Relaxed structures: Pd8Zn2As

One point defect at a time was put into Pd8Zn2As: Zn vacancy; Pd vacancy (next to 8 Pd and 4 Zn); Zn-on-Pd antisite (next to 8 Pd and 4 Zn). The perfect cell has 33 atoms. Its lattice was held, and the atoms relaxed.

A neutral Zn vacancy in Pd8Zn2As (Immm), 33-atom cell, relaxed in r2SCAN:
32
Lattice="-4.4056 -5.6827 0 2.2028 2.8413 6.6337 -8.8112 5.6827 0" pbc="T T T"
Pd -4.407 -4.218 0.028
Pd -4.405 -1.464 0.028
As -2.203 0 0.05
Pd -4.363 1.481 0.034
Pd -8.854 4.202 0.034
Pd -6.617 1.474 1.814
Pd -6.599 4.209 1.814
Pd -6.635 -1.535 1.855
Pd -10.987 1.535 1.855
Pd -2.184 -1.426 2.016
Pd -2.222 1.426 2.016
Pd -8.811 0 2.411
Pd -4.456 -0.048 2.423
Zn -8.796 2.841 2.432
Zn -4.421 2.841 2.432
Pd -8.761 5.731 2.423
Zn -4.406 -2.841 2.5
Zn -6.57 0.011 4.17
Pd -6.608 2.841 4.164
Zn -6.647 5.671 4.17
Pd -11.065 2.737 4.25
Pd -2.152 2.946 4.25
Pd -4.312 1.377 4.656
Pd -8.904 4.306 4.656
Pd -4.311 -1.311 4.799
Pd -8.81 1.346 4.761
Pd -0.095 1.311 4.799
Pd -4.407 4.337 4.761
Pd -6.573 1.386 6.583
As -4.385 2.78 6.593
As -8.831 2.902 6.593
Pd -6.644 4.297 6.583

A neutral Zn vacancy in Pd8Zn2As (Immm), 33-atom cell, relaxed in PBEsol:
32
Lattice="-4.379 -5.6435 0 2.1895 2.8217 6.5761 -8.7581 5.6435 0" pbc="T T T"
Pd -4.386 -4.186 0.024
Pd -4.372 -1.457 0.024
Pd -4.329 1.475 0.038
Pd -8.808 4.168 0.038
As -2.19 0 0.055
Pd -6.595 -1.533 1.838
Pd -10.921 1.533 1.838
Pd -6.578 1.466 1.797
Pd -6.559 4.177 1.797
Pd -2.169 -1.408 2.029
Pd -2.21 1.408 2.029
Pd -8.758 0 2.372
Pd -4.435 -0.049 2.385
Zn -8.741 2.817 2.412
Zn -4.396 2.826 2.412
Pd -8.702 5.692 2.385
Zn -4.379 -2.822 2.476
Zn -6.53 0.014 4.128
Pd -6.569 2.822 4.142
Zn -6.607 5.63 4.128
Pd -11 2.712 4.233
Pd -2.137 2.932 4.233
Pd -4.275 1.363 4.607
Pd -8.862 4.28 4.607
Pd -4.279 -1.299 4.748
Pd -8.757 1.334 4.717
Pd -0.1 1.299 4.748
Pd -4.38 4.31 4.717
Pd -6.534 1.378 6.523
As -4.356 2.76 6.534
As -8.782 2.883 6.534
Pd -6.603 4.265 6.523

A neutral Pd vacancy (next to 8 Pd and 4 Zn) in Pd8Zn2As (Immm), 33-atom cell, relaxed in r2SCAN:
32
Lattice="-4.4056 -5.6827 0 2.2028 2.8413 6.6337 -8.8112 5.6827 0" pbc="T T T"
Pd -4.509 -4.251 0.001
Pd -8.707 -1.431 0.001
As -11.014 0 0.025
Pd -8.756 1.468 0.036
Pd -8.866 4.215 0.036
Pd -2.381 -1.408 1.915
Pd -6.43 1.408 1.915
Pd -11.018 1.503 1.873
Pd -6.604 4.18 1.873
Pd -6.461 -1.438 1.993
Pd -2.351 1.438 1.993
Zn -4.441 -2.973 2.394
Pd -8.765 0.03 2.444
Pd -0.046 -0.03 2.444
Zn -4.37 2.973 2.394
Zn -8.811 2.841 2.455
Zn -6.636 0.011 4.237
Zn -2.176 -0.011 4.237
Pd -10.969 2.835 4.207
Pd -6.654 2.847 4.207
Zn -6.608 5.683 4.177
Pd -2.203 2.841 4.251
Pd -4.396 -1.352 4.509
Pd -4.415 1.352 4.509
Pd -8.817 1.324 4.823
Pd 0.009 1.4 4.764
Pd -4.415 4.283 4.764
Pd -8.806 4.359 4.823
Pd -2.25 1.35 6.605
As -4.358 2.742 6.614
As -0.048 2.941 6.614
Pd -2.156 4.333 6.605

A neutral Pd vacancy (next to 8 Pd and 4 Zn) in Pd8Zn2As (Immm), 33-atom cell, relaxed in PBEsol:
32
Lattice="-4.379 -5.6435 0 2.1895 2.8217 6.5761 -8.7581 5.6435 0" pbc="T T T"
Pd -4.477 -4.222 -0.001
Pd -8.66 -1.422 -0.001
As -10.948 0 0.022
Pd -8.699 1.458 0.032
Pd -8.817 4.186 0.032
Pd -2.359 -1.401 1.908
Pd -6.399 1.401 1.908
Pd -10.949 1.497 1.856
Pd -6.567 4.147 1.856
Pd -6.426 -1.43 1.976
Pd -2.332 1.43 1.976
Zn -4.414 -2.95 2.371
Pd -8.715 0.029 2.404
Pd -0.043 -0.029 2.404
Zn -8.758 2.822 2.439
Zn -4.344 2.95 2.371
Zn -6.569 5.643 4.134
Zn -6.594 0.01 4.203
Zn -2.164 -0.01 4.203
Pd -10.906 2.814 4.186
Pd -6.61 2.829 4.186
Pd -2.19 2.822 4.225
Pd -4.371 -1.344 4.474
Pd -4.387 1.344 4.474
Pd 0.009 1.387 4.715
Pd -4.388 4.256 4.715
Pd -8.764 1.314 4.774
Pd -8.752 4.33 4.774
Pd -2.227 1.342 6.554
As -4.328 2.729 6.557
As -0.051 2.914 6.557
Pd -2.152 4.302 6.554

A neutral Zn-on-Pd antisite (next to 8 Pd and 4 Zn) in Pd8Zn2As (Immm), 33-atom cell, relaxed in r2SCAN:
33
Lattice="-4.4056 -5.6827 0 2.2028 2.8413 6.6337 -8.8112 5.6827 0" pbc="T T T"
Pd -4.454 -4.223 0.003
Pd -8.763 -1.459 0.003
As -11.014 0 0.018
Pd -8.786 1.469 0.031
Pd -8.836 4.213 0.031
Pd -2.316 -1.439 1.884
Pd -6.495 1.439 1.884
Pd -11.008 1.493 1.881
Pd -6.614 4.189 1.881
Pd -6.504 -1.453 1.966
Pd -2.308 1.453 1.966
Zn -4.406 0 2.317
Zn -4.419 -2.97 2.418
Pd -8.781 0.017 2.442
Pd -0.03 -0.017 2.442
Zn -4.392 2.97 2.418
Zn -8.811 2.841 2.47
Pd -10.98 2.835 4.207
Pd -6.642 2.848 4.207
Pd -2.203 2.841 4.25
Zn -6.608 5.683 4.186
Zn -6.652 0.007 4.254
Zn -2.159 -0.007 4.254
Pd -4.397 -1.352 4.554
Pd -4.414 1.352 4.554
Pd -8.819 1.335 4.801
Pd 0.003 1.383 4.771
Pd -8.803 4.348 4.801
Pd -4.409 4.3 4.771
Pd -2.267 1.386 6.632
As -4.469 2.761 6.604
As 0.063 2.921 6.604
Pd -2.139 4.297 6.632

A neutral Zn-on-Pd antisite (next to 8 Pd and 4 Zn) in Pd8Zn2As (Immm), 33-atom cell, relaxed in PBEsol:
33
Lattice="-4.379 -5.6435 0 2.1895 2.8217 6.5761 -8.7581 5.6435 0" pbc="T T T"
Pd -4.423 -4.195 0.002
Pd -8.715 -1.448 0.002
As -10.948 0 0.016
Pd -8.733 1.459 0.027
Pd -8.783 4.185 0.027
Pd -6.471 -1.447 1.944
Pd -2.291 -1.435 1.875
Pd -6.467 1.435 1.875
Pd -2.287 1.447 1.944
Pd -10.941 1.484 1.868
Pd -6.575 4.16 1.868
Zn -4.379 0 2.293
Zn -4.392 -2.943 2.397
Pd -8.731 0.016 2.404
Pd -0.027 -0.016 2.404
Zn -8.758 2.822 2.45
Zn -4.366 2.943 2.397
Zn -6.569 5.643 4.148
Zn -6.609 0.008 4.212
Zn -2.149 -0.008 4.212
Pd -10.918 2.815 4.186
Pd -6.598 2.828 4.186
Pd -2.19 2.822 4.219
Pd -4.374 -1.343 4.531
Pd -4.384 1.343 4.531
Pd 0.003 1.37 4.723
Pd -4.382 4.274 4.723
Pd -8.767 1.326 4.752
Pd -8.749 4.317 4.752
As -4.435 2.751 6.549
As 0.056 2.892 6.549
Pd -2.24 1.375 6.574
Pd -2.139 4.268 6.574
